Trigonal Ca2RhZn3 from first principles

The starting structure is a calculated one from the Alexandria database (agm005684743).

We optimised the atoms and lattice with plane-wave r2SCAN in our DFT code, keeping the symmetry. For comparison we relaxed it with the hybrid HSE06 (our DFT code).

Computing times, on virtual CPUs of a shared AMD EPYC server
Method | k-points | One run
r2SCAN (our DFT code) | 9×9×9 | 40 s on 1 CPU
TPSS (VASP) | 9×9×9 | not given
HSE06 (our DFT code) | 7×7×7 | 52 s on 4 CPUs
PBEsol+DMFT (w2dynamics) | 10×10×10 | not given
One run is the wall time to compute the 6-atom cell from scratch, at fixed geometry with those k-points, plus any analysis of its bands, orbitals and charges, which differs between methods. DMFT's k-points and times are for primitive cells, which can have fewer atoms, and one run covers its bands and all the iterations of its loop.

The plasma energy is the unscreened one, from the bands' slopes on the Fermi surface, which was sampled on a fine grid of its own, and not on the k-mesh. It is not the plasmon's energy, which is shifted by transitions between bands. Among metals that have been measured, Drude fits to optical data mostly come within 10% of such values for simple and noble metals. They are up to about 40% lower for transition metals and their compounds, and lower still for strongly correlated ones. The mean over directions is a root mean square. The resistivity is only the part that phonons cause in a perfect, ordered crystal, by the Boltzmann equation with harmonic phonons and no thermal expansion. In tests, half of 74 compounds measured 1.1 to 2 times r2SCAN's value, or 1.2 to 2.1 times PBEsol's, in part from their defects. A quarter measured more, carbides often several times as much, and a few about a third less than was computed. The mean over directions is the inverse of the mean conductivity, and is near a polycrystal's value. HSE06 tends to make a metal's bands too wide and its moments too large, so a GGA is often nearer to measurement.

data_Ca2RhZn3
_symmetry_space_group_name_H-M 'R-3m'
_symmetry_Int_Tables_number 166
_cell_length_a 5.382
_cell_length_b 5.382
_cell_length_c 13.322
_cell_angle_alpha 90
_cell_angle_beta 90
_cell_angle_gamma 120
loop_
_atom_site_label
_atom_site_fract_x
_atom_site_fract_y
_atom_site_fract_z
Ca1 0 0 0.3722
Zn1 0 0.5 0.5
Rh1 0 0 0

At 0 K, r2SCAN finds no imaginary vibration in a supercell of 48 atoms.

Method | Formation energy (eV/atom) | Volume per atom (Å³) | Resistivity from phonons at 300 K (mean over directions), in μΩ cm | Drude plasma energy (mean over directions), in eV
r2SCAN | −0.410 | 18.57 | 26.6 | 4.46
HSE06 | −0.396 | 19.20 | n/a | n/a

It has no band gap in r2SCAN. It has none in HSE06 either. Dynamical mean-field theory (PBEsol+DMFT in w2dynamics; U = 4.5 eV and J = 0.67 eV on Rh d) describes the paramagnet at 600 K. Such results depend on U and J. The paramagnet is a Fermi liquid. It has a mass enhancement of 1.0 and no large unscreened d moment.